Relaxed structures: Cd2ZnS2Te

In Cd2ZnS2Te, every Zn atom was replaced by Be, Sn or Hg. Each began in the structure of Cd2ZnS2Te, and the atoms and the lattice relaxed within its symmetry.

Cd2ZnS2Te (P3m1), relaxed in vdW-DF-cx (VASP):
{"group": "P3m1", "cell": {"a": 4.159, "c": 10.441}, "sites": [["Cd", "1a", 0, 0, 0.0216], ["Cd", "1c", "2/3", "1/3", 0.3423], ["S", "1a", 0, 0, 0.2614], ["S", "1c", "2/3", "1/3", 0.5858], ["Te", "1b", "1/3", "2/3", 0.8954], ["Zn", "1b", "1/3", "2/3", 0.6435]]}

Cd2ZnS2Te (P3m1), relaxed in BEEF-vdW (VASP):
{"group": "P3m1", "cell": {"a": 4.257, "c": 10.633}, "sites": [["Cd", "1a", 0, 0, 0.0205], ["Cd", "1c", "2/3", "1/3", 0.3415], ["S", "1a", 0, 0, 0.2611], ["S", "1c", "2/3", "1/3", 0.5851], ["Te", "1b", "1/3", "2/3", 0.8968], ["Zn", "1b", "1/3", "2/3", 0.6451]]}

Cd2BeS2Te (P3m1), unstable to distortion according to a learned potential, relaxed in r2SCAN (our DFT code):
{"group": "P3m1", "cell": {"a": 4.06, "c": 10.351}, "sites": [["Be", "1b", "1/3", "2/3", 0.6489], ["Cd", "1a", 0, 0, 0.017], ["Cd", "1c", "2/3", "1/3", 0.3503], ["S", "1a", 0, 0, 0.2575], ["S", "1c", "2/3", "1/3", 0.5951], ["Te", "1b", "1/3", "2/3", 0.8812]]}

Cd2BeS2Te (P3m1), unstable to distortion according to a learned potential, relaxed in PBEsol (our DFT code):
{"group": "P3m1", "cell": {"a": 4.016, "c": 10.268}, "sites": [["Be", "1b", "1/3", "2/3", 0.6471], ["Cd", "1a", 0, 0, 0.0178], ["Cd", "1c", "2/3", "1/3", 0.3511], ["S", "1a", 0, 0, 0.2577], ["S", "1c", "2/3", "1/3", 0.5959], ["Te", "1b", "1/3", "2/3", 0.8804]]}

Cd2BeS2Te (P3m1), unstable to distortion according to a learned potential, relaxed in vdW-DF-cx (VASP):
{"group": "P3m1", "cell": {"a": 4.027, "c": 10.357}, "sites": [["Be", "1b", "1/3", "2/3", 0.6468], ["Cd", "1a", 0, 0, 0.018], ["Cd", "1c", "2/3", "1/3", 0.3517], ["S", "1a", 0, 0, 0.2574], ["S", "1c", "2/3", "1/3", 0.596], ["Te", "1b", "1/3", "2/3", 0.8801]]}

Cd2BeS2Te (P3m1), unstable to distortion according to a learned potential, relaxed in r2SCAN+D3(BJ) (our DFT code):
{"group": "P3m1", "cell": {"a": 4.03, "c": 10.32}, "sites": [["Be", "1b", "1/3", "2/3", 0.6484], ["Cd", "1a", 0, 0, 0.0174], ["Cd", "1c", "2/3", "1/3", 0.3512], ["S", "1a", 0, 0, 0.2573], ["S", "1c", "2/3", "1/3", 0.5954], ["Te", "1b", "1/3", "2/3", 0.8803]]}

Cd2BeS2Te (P3m1), unstable to distortion according to a learned potential, relaxed in HSE06 (our DFT code):
{"group": "P3m1", "cell": {"a": 4.059, "c": 10.339}, "sites": [["Be", "1b", "1/3", "2/3", 0.6492], ["Cd", "1a", 0, 0, 0.0164], ["Cd", "1c", "2/3", "1/3", 0.3504], ["S", "1a", 0, 0, 0.2574], ["S", "1c", "2/3", "1/3", 0.5956], ["Te", "1b", "1/3", "2/3", 0.881]]}

Cd2SnS2Te (P3m1), unstable to distortion according to a learned potential, relaxed in r2SCAN (our DFT code):
{"group": "P3m1", "cell": {"a": 4.372, "c": 11.391}, "sites": [["Cd", "1a", 0, 0, 0.0383], ["Cd", "1c", "2/3", "1/3", 0.3183], ["S", "1a", 0, 0, 0.2643], ["S", "1c", "2/3", "1/3", 0.547], ["Sn", "1b", "1/3", "2/3", 0.6459], ["Te", "1b", "1/3", "2/3", 0.9362]]}

Cd2SnS2Te (P3m1), unstable to distortion according to a learned potential, relaxed in PBEsol (our DFT code):
{"group": "P3m1", "cell": {"a": 4.341, "c": 11.224}, "sites": [["Cd", "1a", 0, 0, 0.0377], ["Cd", "1c", "2/3", "1/3", 0.319], ["S", "1a", 0, 0, 0.264], ["S", "1c", "2/3", "1/3", 0.5481], ["Sn", "1b", "1/3", "2/3", 0.6466], ["Te", "1b", "1/3", "2/3", 0.9345]]}

Cd2SnS2Te (P3m1), unstable to distortion according to a learned potential, relaxed in vdW-DF-cx (VASP):
{"group": "P3m1", "cell": {"a": 4.353, "c": 11.295}, "sites": [["Cd", "1a", 0, 0, 0.038], ["Cd", "1c", "2/3", "1/3", 0.3188], ["S", "1a", 0, 0, 0.2643], ["S", "1c", "2/3", "1/3", 0.548], ["Sn", "1b", "1/3", "2/3", 0.6471], ["Te", "1b", "1/3", "2/3", 0.9338]]}

Cd2SnS2Te (P3m1), unstable to distortion according to a learned potential, relaxed in r2SCAN+D3(BJ) (our DFT code):
{"group": "P3m1", "cell": {"a": 4.345, "c": 11.383}, "sites": [["Cd", "1a", 0, 0, 0.0394], ["Cd", "1c", "2/3", "1/3", 0.3174], ["S", "1a", 0, 0, 0.2645], ["S", "1c", "2/3", "1/3", 0.5455], ["Sn", "1b", "1/3", "2/3", 0.6462], ["Te", "1b", "1/3", "2/3", 0.937]]}

Cd2SnS2Te (P3m1), unstable to distortion according to a learned potential, relaxed in HSE06 (our DFT code):
{"group": "P3m1", "cell": {"a": 4.385, "c": 11.374}, "sites": [["Cd", "1a", 0, 0, 0.0371], ["Cd", "1c", "2/3", "1/3", 0.3191], ["S", "1a", 0, 0, 0.2638], ["S", "1c", "2/3", "1/3", 0.5484], ["Sn", "1b", "1/3", "2/3", 0.6458], ["Te", "1b", "1/3", "2/3", 0.9359]]}

Cd2HgS2Te (P3m1), relaxed in vdW-DF-cx (VASP):
{"group": "P3m1", "cell": {"a": 4.304, "c": 10.569}, "sites": [["Cd", "1a", 0, 0, 0.0253], ["Cd", "1c", "2/3", "1/3", 0.3317], ["Hg", "1b", "1/3", "2/3", 0.6453], ["S", "1a", 0, 0, 0.2638], ["S", "1c", "2/3", "1/3", 0.572], ["Te", "1b", "1/3", "2/3", 0.9118]]}

Cd2HgS2Te (P3m1), relaxed in BEEF-vdW (VASP):
{"group": "P3m1", "cell": {"a": 4.413, "c": 10.805}, "sites": [["Cd", "1a", 0, 0, 0.0246], ["Cd", "1c", "2/3", "1/3", 0.3316], ["Hg", "1b", "1/3", "2/3", 0.6468], ["S", "1a", 0, 0, 0.2626], ["S", "1c", "2/3", "1/3", 0.5708], ["Te", "1b", "1/3", "2/3", 0.9136]]}

Cd2HgS2Te (P3m1), relaxed in r2SCAN+D3(BJ) (our DFT code):
{"group": "P3m1", "cell": {"a": 4.3, "c": 10.546}, "sites": [["Cd", "1a", 0, 0, 0.025], ["Cd", "1c", "2/3", "1/3", 0.3317], ["Hg", "1b", "1/3", "2/3", 0.6456], ["S", "1a", 0, 0, 0.2637], ["S", "1c", "2/3", "1/3", 0.5721], ["Te", "1b", "1/3", "2/3", 0.9119]]}

Cd2HgS2Te (P3m1), relaxed in HSE06 (our DFT code):
{"group": "P3m1", "cell": {"a": 4.324, "c": 10.62}, "sites": [["Cd", "1a", 0, 0, 0.024], ["Cd", "1c", "2/3", "1/3", 0.3325], ["Hg", "1b", "1/3", "2/3", 0.6469], ["S", "1a", 0, 0, 0.2623], ["S", "1c", "2/3", "1/3", 0.5724], ["Te", "1b", "1/3", "2/3", 0.9119]]}

Cd2SnS2Te (P3m1), held on the lattice of Cd2ZnS2Te, relaxed in r2SCAN (our DFT code):
{"group": "P3m1", "cell": {"a": 4.181, "c": 10.466}, "sites": [["Cd", "1a", 0, 0, 0.0402], ["Cd", "1c", "2/3", "1/3", 0.3115], ["S", "1a", 0, 0, 0.2732], ["S", "1c", "2/3", "1/3", 0.5485], ["Sn", "1b", "1/3", "2/3", 0.6454], ["Te", "1b", "1/3", "2/3", 0.9311]]}

Cd2SnS2Te (P3m1), held on the lattice of Cd2ZnS2Te, relaxed in PBEsol (our DFT code):
{"group": "P3m1", "cell": {"a": 4.142, "c": 10.38}, "sites": [["Cd", "1a", 0, 0, 0.0408], ["Cd", "1c", "2/3", "1/3", 0.3117], ["S", "1a", 0, 0, 0.2735], ["S", "1c", "2/3", "1/3", 0.5485], ["Sn", "1b", "1/3", "2/3", 0.6458], ["Te", "1b", "1/3", "2/3", 0.9297]]}

Cd2SnS2Te (P3m1), held on the lattice of Cd2ZnS2Te, relaxed in vdW-DF-cx (VASP):
{"group": "P3m1", "cell": {"a": 4.159, "c": 10.442}, "sites": [["Cd", "1a", 0, 0, 0.0416], ["Cd", "1c", "2/3", "1/3", 0.3101], ["S", "1a", 0, 0, 0.2748], ["S", "1c", "2/3", "1/3", 0.5475], ["Sn", "1b", "1/3", "2/3", 0.6461], ["Te", "1b", "1/3", "2/3", 0.9299]]}

Cd2SnS2Te (P3m1), held on the lattice of Cd2ZnS2Te, relaxed in r2SCAN+D3(BJ) (our DFT code):
{"group": "P3m1", "cell": {"a": 4.154, "c": 10.42}, "sites": [["Cd", "1a", 0, 0, 0.0414], ["Cd", "1c", "2/3", "1/3", 0.3101], ["S", "1a", 0, 0, 0.2744], ["S", "1c", "2/3", "1/3", 0.5475], ["Sn", "1b", "1/3", "2/3", 0.6456], ["Te", "1b", "1/3", "2/3", 0.9309]]}

Cd2SnS2Te (P3m1), held on the lattice of Cd2ZnS2Te, relaxed in HSE06 (our DFT code):
{"group": "P3m1", "cell": {"a": 4.196, "c": 10.472}, "sites": [["Cd", "1a", 0, 0, 0.0388], ["Cd", "1c", "2/3", "1/3", 0.3131], ["S", "1a", 0, 0, 0.2718], ["S", "1c", "2/3", "1/3", 0.5498], ["Sn", "1b", "1/3", "2/3", 0.6452], ["Te", "1b", "1/3", "2/3", 0.9312]]}
